Relaxed structures: HfWO4

The outermost plane of O on both faces of a (010) film of HfWO4 was replaced by S or Se. The film has 18 atoms in its cell. They relaxed, at the in-plane lattice that an earlier step gave it.

A (010) film of HfWO4, about 10 Å thick ({110} on the underlying tetragonal axes), relaxed in PBE (VASP):
18
Lattice="3.0619 0 0 0 6.8201 0 0 0 22.7863" pbc="T T F"
O 1.531 3.41 6.629
O 0 1.331 7.732
O 0 5.489 7.732
W 0 3.41 7.776
Hf 1.531 0 8.027
O 1.531 3.41 9.226
O 1.531 0 9.964
W 0 0 11.393
O 0 2.029 11.393
Hf 1.531 3.41 11.393
O 0 4.791 11.393
O 1.531 0 12.822
O 1.531 3.41 13.561
Hf 1.531 0 14.76
W 0 3.41 15.011
O 0 1.331 15.054
O 0 5.489 15.054
O 1.531 3.41 16.157

A (010) film of HfWO4, about 10 Å thick ({110} on the underlying tetragonal axes), with S for the outermost O, relaxed in PBE (VASP):
18
Lattice="3.0619 0 0 0 6.8201 0 0 0 22.5277" pbc="T T F"
S 1.531 3.41 5.856
W 0 3.41 7.587
O 0 1.337 7.664
O 0 5.483 7.664
Hf 1.531 0 7.913
O 1.531 3.41 9.13
O 1.531 0 9.85
W 0 0 11.264
O 0 2.009 11.264
Hf 1.531 3.41 11.264
O 0 4.811 11.264
O 1.531 0 12.678
O 1.531 3.41 13.398
Hf 1.531 0 14.614
O 0 1.337 14.864
W 0 3.41 14.941
O 0 5.483 14.864
S 1.531 3.41 16.672

A (010) film of HfWO4, about 10 Å thick ({110} on the underlying tetragonal axes), with Se for the outermost O, relaxed in PBE (VASP):
18
Lattice="3.0619 0 0 0 6.8201 0 0 0 22.5277" pbc="T T F"
Se 1.531 3.41 5.677
W 0 3.41 7.575
O 0 1.338 7.657
O 0 5.482 7.657
Hf 1.531 0 7.914
O 1.531 3.41 9.133
O 1.531 0 9.85
W 0 0 11.264
O 0 2.008 11.264
Hf 1.531 3.41 11.264
O 0 4.812 11.264
O 1.531 0 12.678
O 1.531 3.41 13.395
Hf 1.531 0 14.614
O 0 1.338 14.87
O 0 5.482 14.87
W 0 3.41 14.952
Se 1.531 3.41 16.851
